Computed properties of Hf2MoPd (P4/mmm)

This crystal was derived from Hf2MoPt (P4/mmm) by replacing Pt by Pd.

r2SCAN: meta-GGA DFT (our DFT code), gave the structure
HSE06: hybrid DFT (our DFT code), relaxed for itself

Computing times, on virtual CPUs of a shared AMD EPYC server
Method | k-points | One run
r2SCAN (our DFT code) | 12×12×6 | 57 s on 1 CPU
TM (VASP) | 12×12×6 | not given
r2SCAN+SOC (our DFT code) | 12×12×6 | 1.8 min on 1 CPU
HSE06 (our DFT code) | 10×10×5 | 51 s on 4 CPUs
PBEsol+DMFT (w2dynamics) | 16×16×8 | not given
One run is the wall time to compute the 4-atom cell from scratch, at fixed geometry with those k-points, plus any analysis of its bands, orbitals and charges, which differs between methods. DMFT's k-points and times are for primitive cells, which can have fewer atoms, and one run covers its bands and all the iterations of its loop.

The plasma energy is the unscreened one, from the bands' slopes on the Fermi surface, which was sampled on a fine grid of its own, and not on the k-mesh. It is not the plasmon's energy, which is shifted by transitions between bands. Among metals that have been measured, Drude fits to optical data mostly come within 10% of such values for simple and noble metals. They are up to about 40% lower for transition metals and their compounds, and lower still for strongly correlated ones. The mean over directions is a root mean square. Spin-orbit coupling can matter with Hf: in tests on metals with 5d elements, it lowered the plasma energy by 5% typically and 17% at most. The resistivity is only the part that phonons cause in a perfect, ordered crystal, by the Boltzmann equation with harmonic phonons and no thermal expansion. In tests, half of 74 compounds measured 1.1 to 2 times r2SCAN's value, or 1.2 to 2.1 times PBEsol's, in part from their defects. A quarter measured more, carbides often several times as much, and a few about a third less than was computed. Spin-orbit coupling is left out, and can matter with Hf: in tests with Ta, W, Re, Ir and Pt, leaving it out put the resistivity 4 to 36% low. The mean over directions is the inverse of the mean conductivity, and is near a polycrystal's value. HSE06 tends to make a metal's bands too wide and its moments too large, so a GGA is often nearer to measurement.

The crystal is tetragonal (P4/mmm). Its primitive cell in POSCAR format:
Hf2MoPd
1.0
3.3259 0 0
0 3.3259 0
0 0 6.5299
Mo Hf Pd
1 2 1
Direct
0.5 0.5 0
0 0 0.2411
0 0 0.7589
0.5 0.5 0.5

At 0 K, r2SCAN finds no imaginary vibration in a supercell of 128 atoms.

Property | Method and value
Formation energy (eV/atom) | r2SCAN gives −0.455, HSE06 gives −0.488
Volume per atom (Å³) | r2SCAN gives 18.06, HSE06 gives 18.18
Resistivity from phonons at 300 K (mean over directions), in μΩ cm | r2SCAN gives 16.9
Drude plasma energy (mean over directions), in eV | r2SCAN gives 4.74

It has no band gap in r2SCAN, and the states at the Fermi level are mainly Hf d and Mo d. It has none in HSE06 either. Dynamical mean-field theory (PBEsol+DMFT in w2dynamics; U = 3.2 eV and J = 0.53 eV on Mo d; U = 5.1 eV and J = 0.7 eV on Pd d) describes the paramagnet at 600 K. Such results depend on U and J. The paramagnet is a Fermi liquid. It has a mass enhancement of 1.1 and no large unscreened d moment.